Relaxed structures: LaInO3

In LaInO3, every In atom was replaced by Al, Sc, Ga or Tl. Each began in the structure of LaInO3, and the atoms and the lattice relaxed within its symmetry.

LaInO3 (P63/mmc), relaxed in AM05 (VASP):
{"group": "P6_3/mmc", "cell": {"a": 3.825, "c": 12.26}, "sites": [["In", "2c", "1/3", "2/3", 0.25], ["La", "2a", 0, 0, 0], ["O", "2b", 0, 0, 0.25], ["O", "4f", "1/3", "2/3", 0.0805]]}

LaInO3 (P63/mmc), relaxed in r2SCAN+D3(BJ) (our DFT code):
{"group": "P6_3/mmc", "cell": {"a": 3.827, "c": 12.283}, "sites": [["In", "2c", "1/3", "2/3", 0.25], ["La", "2a", 0, 0, 0], ["O", "2b", 0, 0, 0.25], ["O", "4f", "1/3", "2/3", 0.0817]]}

LaInO3 (P63/mmc), relaxed in r2SCANh (our DFT code):
{"group": "P6_3/mmc", "cell": {"a": 3.827, "c": 12.297}, "sites": [["In", "2c", "1/3", "2/3", 0.25], ["La", "2a", 0, 0, 0], ["O", "2b", 0, 0, 0.25], ["O", "4f", "1/3", "2/3", 0.0821]]}

LaInO3 (P63/mmc), relaxed in LDA (CP2K):
{"group": "P6_3/mmc", "cell": {"a": 3.813, "c": 12.144}, "sites": [["In", "2c", "1/3", "2/3", 0.25], ["La", "2a", 0, 0, 0], ["O", "2b", 0, 0, 0.25], ["O", "4f", "1/3", "2/3", 0.0803]]}

LaAlO3 (P63/mmc), unstable to distortion according to a learned potential, relaxed in r2SCAN (our DFT code):
{"group": "P6_3/mmc", "cell": {"a": 3.722, "c": 11.302}, "sites": [["Al", "2c", "1/3", "2/3", 0.25], ["La", "2a", 0, 0, 0], ["O", "2b", 0, 0, 0.25], ["O", "4f", "1/3", "2/3", 0.0944]]}

LaAlO3 (P63/mmc), unstable to distortion according to a learned potential, relaxed in AM05 (VASP):
{"group": "P6_3/mmc", "cell": {"a": 3.704, "c": 11.278}, "sites": [["Al", "2c", "1/3", "2/3", 0.25], ["La", "2a", 0, 0, 0], ["O", "2b", 0, 0, 0.25], ["O", "4f", "1/3", "2/3", 0.0931]]}

LaAlO3 (P63/mmc), unstable to distortion according to a learned potential, relaxed in r2SCAN+D3(BJ) (our DFT code):
{"group": "P6_3/mmc", "cell": {"a": 3.708, "c": 11.294}, "sites": [["Al", "2c", "1/3", "2/3", 0.25], ["La", "2a", 0, 0, 0], ["O", "2b", 0, 0, 0.25], ["O", "4f", "1/3", "2/3", 0.0945]]}

LaAlO3 (P63/mmc), unstable to distortion according to a learned potential, relaxed in r2SCANh (our DFT code):
{"group": "P6_3/mmc", "cell": {"a": 3.719, "c": 11.266}, "sites": [["Al", "2c", "1/3", "2/3", 0.25], ["La", "2a", 0, 0, 0], ["O", "2b", 0, 0, 0.25], ["O", "4f", "1/3", "2/3", 0.0944]]}

LaAlO3 (P63/mmc), unstable to distortion according to a learned potential, relaxed in HSE06 (our DFT code):
{"group": "P6_3/mmc", "cell": {"a": 3.722, "c": 11.237}, "sites": [["Al", "2c", "1/3", "2/3", 0.25], ["La", "2a", 0, 0, 0], ["O", "2b", 0, 0, 0.25], ["O", "4f", "1/3", "2/3", 0.0939]]}

LaAlO3 (P63/mmc), unstable to distortion according to a learned potential, relaxed in LDA (CP2K):
{"group": "P6_3/mmc", "cell": {"a": 3.705, "c": 11.101}, "sites": [["Al", "2c", "1/3", "2/3", 0.25], ["La", "2a", 0, 0, 0], ["O", "2b", 0, 0, 0.25], ["O", "4f", "1/3", "2/3", 0.093]]}

LaScO3 (P63/mmc), relaxed in r2SCAN (our DFT code):
{"group": "P6_3/mmc", "cell": {"a": 3.759, "c": 12.326}, "sites": [["La", "2a", 0, 0, 0], ["O", "2b", 0, 0, 0.25], ["O", "4f", "1/3", "2/3", 0.0859], ["Sc", "2c", "1/3", "2/3", 0.25]]}

LaScO3 (P63/mmc), relaxed in AM05 (VASP):
{"group": "P6_3/mmc", "cell": {"a": 3.74, "c": 12.252}, "sites": [["La", "2a", 0, 0, 0], ["O", "2b", 0, 0, 0.25], ["O", "4f", "1/3", "2/3", 0.0849], ["Sc", "2c", "1/3", "2/3", 0.25]]}

LaScO3 (P63/mmc), relaxed in r2SCAN+D3(BJ) (our DFT code):
{"group": "P6_3/mmc", "cell": {"a": 3.749, "c": 12.29}, "sites": [["La", "2a", 0, 0, 0], ["O", "2b", 0, 0, 0.25], ["O", "4f", "1/3", "2/3", 0.0858], ["Sc", "2c", "1/3", "2/3", 0.25]]}

LaScO3 (P63/mmc), relaxed in r2SCANh (our DFT code):
{"group": "P6_3/mmc", "cell": {"a": 3.754, "c": 12.308}, "sites": [["La", "2a", 0, 0, 0], ["O", "2b", 0, 0, 0.25], ["O", "4f", "1/3", "2/3", 0.086], ["Sc", "2c", "1/3", "2/3", 0.25]]}

LaScO3 (P63/mmc), relaxed in LDA (CP2K):
{"group": "P6_3/mmc", "cell": {"a": 3.721, "c": 12.107}, "sites": [["La", "2a", 0, 0, 0], ["O", "2b", 0, 0, 0.25], ["O", "4f", "1/3", "2/3", 0.0853], ["Sc", "2c", "1/3", "2/3", 0.25]]}

LaGaO3 (P63/mmc), unstable to distortion according to a learned potential, relaxed in r2SCAN (our DFT code):
{"group": "P6_3/mmc", "cell": {"a": 3.805, "c": 11.302}, "sites": [["Ga", "2c", "1/3", "2/3", 0.25], ["La", "2a", 0, 0, 0], ["O", "2b", 0, 0, 0.25], ["O", "4f", "1/3", "2/3", 0.0888]]}

LaGaO3 (P63/mmc), unstable to distortion according to a learned potential, relaxed in PBEsol (our DFT code):
{"group": "P6_3/mmc", "cell": {"a": 3.787, "c": 11.248}, "sites": [["Ga", "2c", "1/3", "2/3", 0.25], ["La", "2a", 0, 0, 0], ["O", "2b", 0, 0, 0.25], ["O", "4f", "1/3", "2/3", 0.0874]]}

LaGaO3 (P63/mmc), unstable to distortion according to a learned potential, relaxed in AM05 (VASP):
{"group": "P6_3/mmc", "cell": {"a": 3.794, "c": 11.242}, "sites": [["Ga", "2c", "1/3", "2/3", 0.25], ["La", "2a", 0, 0, 0], ["O", "2b", 0, 0, 0.25], ["O", "4f", "1/3", "2/3", 0.0874]]}

LaGaO3 (P63/mmc), unstable to distortion according to a learned potential, relaxed in r2SCAN+D3(BJ) (our DFT code):
{"group": "P6_3/mmc", "cell": {"a": 3.79, "c": 11.295}, "sites": [["Ga", "2c", "1/3", "2/3", 0.25], ["La", "2a", 0, 0, 0], ["O", "2b", 0, 0, 0.25], ["O", "4f", "1/3", "2/3", 0.0889]]}

LaGaO3 (P63/mmc), unstable to distortion according to a learned potential, relaxed in r2SCANh (our DFT code):
{"group": "P6_3/mmc", "cell": {"a": 3.797, "c": 11.277}, "sites": [["Ga", "2c", "1/3", "2/3", 0.25], ["La", "2a", 0, 0, 0], ["O", "2b", 0, 0, 0.25], ["O", "4f", "1/3", "2/3", 0.089]]}

LaGaO3 (P63/mmc), unstable to distortion according to a learned potential, relaxed in HSE06 (our DFT code):
{"group": "P6_3/mmc", "cell": {"a": 3.8, "c": 11.272}, "sites": [["Ga", "2c", "1/3", "2/3", 0.25], ["La", "2a", 0, 0, 0], ["O", "2b", 0, 0, 0.25], ["O", "4f", "1/3", "2/3", 0.0885]]}

LaGaO3 (P63/mmc), unstable to distortion according to a learned potential, relaxed in LDA (CP2K):
{"group": "P6_3/mmc", "cell": {"a": 3.774, "c": 11.201}, "sites": [["Ga", "2c", "1/3", "2/3", 0.25], ["La", "2a", 0, 0, 0], ["O", "2b", 0, 0, 0.25], ["O", "4f", "1/3", "2/3", 0.0873]]}

LaTlO3 (P63/mmc), unstable to distortion according to a learned potential, relaxed in PBEsol (our DFT code):
{"group": "P6_3/mmc", "cell": {"a": 3.93, "c": 12.163}, "sites": [["La", "2a", 0, 0, 0], ["O", "2b", 0, 0, 0.25], ["O", "4f", "1/3", "2/3", 0.0741], ["Tl", "2c", "1/3", "2/3", 0.25]]}

LaTlO3 (P63/mmc), unstable to distortion according to a learned potential, relaxed in AM05 (VASP):
{"group": "P6_3/mmc", "cell": {"a": 3.931, "c": 12.213}, "sites": [["La", "2a", 0, 0, 0], ["O", "2b", 0, 0, 0.25], ["O", "4f", "1/3", "2/3", 0.0744], ["Tl", "2c", "1/3", "2/3", 0.25]]}

LaTlO3 (P63/mmc), unstable to distortion according to a learned potential, relaxed in r2SCAN+D3(BJ) (our DFT code):
{"group": "P6_3/mmc", "cell": {"a": 3.945, "c": 12.17}, "sites": [["La", "2a", 0, 0, 0], ["O", "2b", 0, 0, 0.25], ["O", "4f", "1/3", "2/3", 0.075], ["Tl", "2c", "1/3", "2/3", 0.25]]}

LaTlO3 (P63/mmc), unstable to distortion according to a learned potential, relaxed in r2SCANh (our DFT code):
{"group": "P6_3/mmc", "cell": {"a": 3.944, "c": 12.173}, "sites": [["La", "2a", 0, 0, 0], ["O", "2b", 0, 0, 0.25], ["O", "4f", "1/3", "2/3", 0.0757], ["Tl", "2c", "1/3", "2/3", 0.25]]}

LaTlO3 (P63/mmc), unstable to distortion according to a learned potential, relaxed in HSE06 (our DFT code):
{"group": "P6_3/mmc", "cell": {"a": 3.933, "c": 12.221}, "sites": [["La", "2a", 0, 0, 0], ["O", "2b", 0, 0, 0.25], ["O", "4f", "1/3", "2/3", 0.0762], ["Tl", "2c", "1/3", "2/3", 0.25]]}

LaTlO3 (P63/mmc), unstable to distortion according to a learned potential, relaxed in LDA (CP2K):
{"group": "P6_3/mmc", "cell": {"a": 3.923, "c": 12.099}, "sites": [["La", "2a", 0, 0, 0], ["O", "2b", 0, 0, 0.25], ["O", "4f", "1/3", "2/3", 0.0736], ["Tl", "2c", "1/3", "2/3", 0.25]]}

LaTlO3 (P63/mmc), held on the lattice of LaInO3, relaxed in r2SCAN (our DFT code):
{"group": "P6_3/mmc", "cell": {"a": 3.837, "c": 12.317}, "sites": [["La", "2a", 0, 0, 0], ["O", "2b", 0, 0, 0.25], ["O", "4f", "1/3", "2/3", 0.077], ["Tl", "2c", "1/3", "2/3", 0.25]]}

LaTlO3 (P63/mmc), held on the lattice of LaInO3, relaxed in PBEsol (our DFT code):
{"group": "P6_3/mmc", "cell": {"a": 3.823, "c": 12.219}, "sites": [["La", "2a", 0, 0, 0], ["O", "2b", 0, 0, 0.25], ["O", "4f", "1/3", "2/3", 0.0756], ["Tl", "2c", "1/3", "2/3", 0.25]]}

LaTlO3 (P63/mmc), held on the lattice of LaInO3, relaxed in AM05 (VASP):
{"group": "P6_3/mmc", "cell": {"a": 3.825, "c": 12.26}, "sites": [["La", "2a", 0, 0, 0], ["O", "2b", 0, 0, 0.25], ["O", "4f", "1/3", "2/3", 0.0758], ["Tl", "2c", "1/3", "2/3", 0.25]]}

LaTlO3 (P63/mmc), held on the lattice of LaInO3, relaxed in r2SCAN+D3(BJ) (our DFT code):
{"group": "P6_3/mmc", "cell": {"a": 3.827, "c": 12.283}, "sites": [["La", "2a", 0, 0, 0], ["O", "2b", 0, 0, 0.25], ["O", "4f", "1/3", "2/3", 0.0769], ["Tl", "2c", "1/3", "2/3", 0.25]]}

LaTlO3 (P63/mmc), held on the lattice of LaInO3, relaxed in r2SCANh (our DFT code):
{"group": "P6_3/mmc", "cell": {"a": 3.827, "c": 12.297}, "sites": [["La", "2a", 0, 0, 0], ["O", "2b", 0, 0, 0.25], ["O", "4f", "1/3", "2/3", 0.0775], ["Tl", "2c", "1/3", "2/3", 0.25]]}

LaTlO3 (P63/mmc), held on the lattice of LaInO3, relaxed in HSE06 (our DFT code):
{"group": "P6_3/mmc", "cell": {"a": 3.825, "c": 12.317}, "sites": [["La", "2a", 0, 0, 0], ["O", "2b", 0, 0, 0.25], ["O", "4f", "1/3", "2/3", 0.0777], ["Tl", "2c", "1/3", "2/3", 0.25]]}

LaTlO3 (P63/mmc), held on the lattice of LaInO3, relaxed in LDA (CP2K):
{"group": "P6_3/mmc", "cell": {"a": 3.813, "c": 12.144}, "sites": [["La", "2a", 0, 0, 0], ["O", "2b", 0, 0, 0.25], ["O", "4f", "1/3", "2/3", 0.0753], ["Tl", "2c", "1/3", "2/3", 0.25]]}
